Relaxed structures: Ta3Sn

In Ta3Sn, one Sn atom in 8 was replaced by Be or Ca. All runs used one cell of 32 atoms, in which the atoms and the lattice relaxed.

Ta3Sn (Pm-3n), relaxed in SCAN+rVV10 (VASP):
{"group": "Pm-3n", "cell": {"a": 5.252}, "sites": [["Sn", "2a", 0, 0, 0], ["Ta", "6d", 0, 0.25, 0.5]]}

Be substituting for Sn in Ta3Sn (Pm-3n), 1 in 8, relaxed in r2SCAN (our DFT code):
{"group": "Im-3", "cell": {"a": 10.539}, "sites": [["Be", "2a", 0, 0, 0], ["Sn", "6b", 0, 0, 0.5], ["Sn", "8c", 0.25, 0.25, 0.25], ["Ta", "24g", 0, 0.1231, 0.2398], ["Ta", "24g", 0, 0.3747, 0.2508]]}

Be substituting for Sn in Ta3Sn (Pm-3n), 1 in 8, relaxed in PBEsol (our DFT code):
{"group": "Im-3", "cell": {"a": 10.473}, "sites": [["Be", "2a", 0, 0, 0], ["Sn", "6b", 0, 0, 0.5], ["Sn", "8c", 0.25, 0.25, 0.25], ["Ta", "24g", 0, 0.1232, 0.2394], ["Ta", "24g", 0, 0.3749, 0.2507]]}

Be substituting for Sn in Ta3Sn (Pm-3n), 1 in 8, relaxed in r2SCAN+SOC (our DFT code):
{"group": "Im-3", "cell": {"a": 10.536}, "sites": [["Be", "2a", 0, 0, 0], ["Sn", "6b", 0, 0, 0.5], ["Sn", "8c", 0.25, 0.25, 0.25], ["Ta", "24g", 0, 0.1232, 0.2399], ["Ta", "24g", 0, 0.3746, 0.2507]]}

Be substituting for Sn in Ta3Sn (Pm-3n), 1 in 8, relaxed in SCAN+rVV10 (VASP):
{"group": "Im-3", "cell": {"a": 10.456}, "sites": [["Be", "2a", 0, 0, 0], ["Sn", "6b", 0, 0, 0.5], ["Sn", "8c", 0.25, 0.25, 0.25], ["Ta", "24g", 0, 0.1228, 0.2391], ["Ta", "24g", 0, 0.3747, 0.2509]]}

Be substituting for Sn in Ta3Sn (Pm-3n), 1 in 8, relaxed in HSE06 (our DFT code):
{"group": "Im-3", "cell": {"a": 10.539}, "sites": [["Be", "2a", 0, 0, 0], ["Sn", "6b", 0, 0, 0.5], ["Sn", "8c", 0.25, 0.25, 0.25], ["Ta", "24g", 0, 0.1237, 0.2384], ["Ta", "24g", 0, 0.3752, 0.2512]]}

Ca substituting for Sn in Ta3Sn (Pm-3n), 1 in 8, relaxed in r2SCAN (our DFT code):
32
Lattice="5.355 5.3082 5.3545 -5.355 5.3082 -5.3545 -5.2643 -5.3082 5.2638" pbc="T T T"
Sn -2.691 2.659 -2.667
Ta -4.012 5.313 -2.674
Ta -5.353 2.67 -1.356
Ta -7.912 1.339 -0.053
Sn -5.324 0.005 -0.035
Ca -0.014 0.005 0.011
Ta -2.736 1.339 -0.016
Ta -2.653 3.992 -0.011
Sn -0.013 5.313 0.011
Ta -2.653 6.634 -0.011
Ta -5.294 2.67 1.287
Ta 0.013 2.726 1.347
Ta 0.013 7.9 1.347
Ta -3.962 5.313 2.515
Sn -2.646 -2.649 2.643
Ta -6.62 0.005 2.647
Ta -3.976 0.005 2.577
Sn -2.646 2.659 2.643
Ta 1.329 5.313 2.639
Sn 2.664 2.659 2.688
Ta -1.315 5.313 2.708
Ta -1.329 0.005 2.772
Ta -5.304 -2.583 3.938
Ta -5.304 2.593 3.938
Ta 0.002 2.648 3.998
Ta -2.637 -1.316 5.296
Sn 0.033 0.005 5.32
Ta -2.637 1.326 5.296
Ta -2.557 3.979 5.301
Ta 2.619 3.979 5.338
Ta 0.061 2.648 6.641
Ta -1.279 0.005 7.959

Ca substituting for Sn in Ta3Sn (Pm-3n), 1 in 8, relaxed in PBEsol (our DFT code):
32
Lattice="5.3157 5.2725 5.3148 -5.3157 5.2725 -5.3148 -5.2334 -5.2725 5.2325" pbc="T T T"
Ta -3.984 5.277 -2.653
Sn -2.671 2.641 -2.647
Ta -5.318 2.651 -1.344
Sn -5.288 0.005 -0.03
Ca -0.014 0.005 0.01
Ta -7.867 1.329 -0.047
Ta -2.709 1.329 -0.014
Ta -2.639 3.965 -0.008
Sn -0.013 5.277 0.011
Ta -2.639 6.59 -0.008
Ta -5.258 2.652 1.283
Ta 0.012 2.698 1.336
Ta 0.012 7.856 1.336
Ta -3.94 5.277 2.513
Sn -2.63 -2.631 2.627
Ta -6.578 0.005 2.632
Ta -3.951 0.005 2.567
Sn -2.63 2.641 2.627
Ta 1.318 5.277 2.623
Ta -1.32 0.005 2.74
Sn 2.645 2.641 2.668
Ta -1.309 5.277 2.688
Ta -5.272 -2.574 3.917
Ta -5.272 2.583 3.917
Ta -0.002 2.631 3.971
Ta -2.622 -1.308 5.262
Sn 0.028 0.005 5.284
Ta -2.622 1.318 5.262
Ta -2.551 3.954 5.267
Ta 2.607 3.953 5.301
Ta 0.058 2.63 6.598
Ta -1.276 0.005 7.906

Ca substituting for Sn in Ta3Sn (Pm-3n), 1 in 8, relaxed in r2SCAN+SOC (our DFT code):
32
Lattice="5.3421 5.3074 5.3415 -5.3421 5.3074 -5.3415 -5.2747 -5.3074 5.2741" pbc="T T T"
Sn -2.684 2.659 -2.66
Ta -4.005 5.312 -2.648
Ta -5.344 2.669 -1.344
Sn -5.322 0.005 -0.023
Ca -0.014 0.005 0.011
Ta -7.911 1.34 -0.036
Ta -2.734 1.34 -0.01
Ta -2.655 3.991 -0.005
Sn -0.013 5.312 0.011
Ta -2.655 6.634 -0.005
Ta -5.3 2.669 1.299
Ta 0.006 2.724 1.347
Ta 0.006 7.9 1.347
Ta -3.967 5.312 2.536
Sn -2.651 -2.649 2.648
Ta -6.625 0.005 2.648
Ta -3.981 0.005 2.596
Sn -2.651 2.659 2.648
Ta 1.323 5.312 2.648
Sn 2.658 2.659 2.682
Ta -1.32 5.312 2.699
Ta -1.335 0.005 2.76
Ta -5.308 -2.583 3.949
Ta -5.308 2.593 3.949
Ta -0.002 2.648 3.997
Ta -2.645 -1.316 5.301
Sn 0.021 0.005 5.319
Ta -2.645 1.326 5.301
Ta -2.569 3.977 5.305
Ta 2.608 3.977 5.332
Ta 0.042 2.648 6.64
Ta -1.297 0.005 7.943

Ca substituting for Sn in Ta3Sn (Pm-3n), 1 in 8, relaxed in SCAN+rVV10 (VASP):
32
Lattice="5.3188 5.266 5.3174 -5.3188 5.266 -5.3174 -5.217 -5.266 5.2156" pbc="T T T"
Ta -3.983 5.271 -2.659
Sn -2.672 2.638 -2.65
Ta -5.316 2.647 -1.351
Ta -7.848 1.329 -0.059
Sn -5.277 0.005 -0.044
Ca -0.01 0.005 0.01
Ta -2.711 1.331 -0.019
Ta -2.636 3.961 -0.012
Sn -0.009 5.271 0.006
Ta -2.636 6.581 -0.012
Ta -5.248 2.646 1.273
Ta 0.017 2.704 1.339
Ta 0.017 7.838 1.339
Ta -3.928 5.271 2.492
Sn -2.621 -2.629 2.617
Ta -6.566 0.005 2.62
Ta -3.942 0.005 2.553
Sn -2.621 2.638 2.617
Ta 1.32 5.271 2.615
Ta -1.319 0.005 2.746
Sn 2.647 2.637 2.667
Ta -1.303 5.271 2.682
Ta -5.265 -2.566 3.9
Ta -5.265 2.575 3.9
Ta 0.002 2.628 3.967
Ta -2.606 -1.306 5.251
Sn 0.041 0.005 5.276
Ta -2.606 1.316 5.251
Ta -2.529 3.946 5.259
Ta 2.608 3.945 5.298
Ta 0.071 2.63 6.59
Ta -1.266 0.005 7.895

Ca substituting for Sn in Ta3Sn (Pm-3n), 1 in 8, relaxed in HSE06 (our DFT code):
32
Lattice="5.3729 5.3105 5.375 -5.3729 5.3105 -5.375 -5.2445 -5.3105 5.2466" pbc="T T T"
Sn -2.7 2.66 -2.677
Ta -4.023 5.315 -2.704
Ta -5.361 2.674 -1.374
Sn -5.32 0.005 -0.053
Ta -7.891 1.338 -0.081
Ca -0.011 0.005 0.01
Ta -2.749 1.338 -0.027
Ta -2.645 3.993 -0.018
Sn -0.015 5.315 0.011
Ta -2.645 6.638 -0.018
Ta -5.283 2.674 1.266
Ta 0.023 2.741 1.347
Ta 0.023 7.89 1.347
Ta -3.963 0.005 2.548
Ta -3.953 5.315 2.467
Sn -2.636 -2.65 2.634
Ta -6.61 0.005 2.633
Sn -2.636 2.66 2.634
Ta 1.34 5.315 2.633
Sn 2.673 2.66 2.698
Ta -1.309 5.315 2.724
Ta -1.318 0.005 2.797
Ta -5.295 -2.569 3.92
Ta -5.295 2.579 3.92
Ta 0.012 2.646 4.001
Ta -2.63 -1.318 5.286
Sn 0.048 0.005 5.321
Ta -2.63 1.328 5.286
Ta -2.518 3.982 5.294
Ta 2.624 3.982 5.348
Ta 0.09 2.646 6.641
Ta -1.248 0.005 7.975
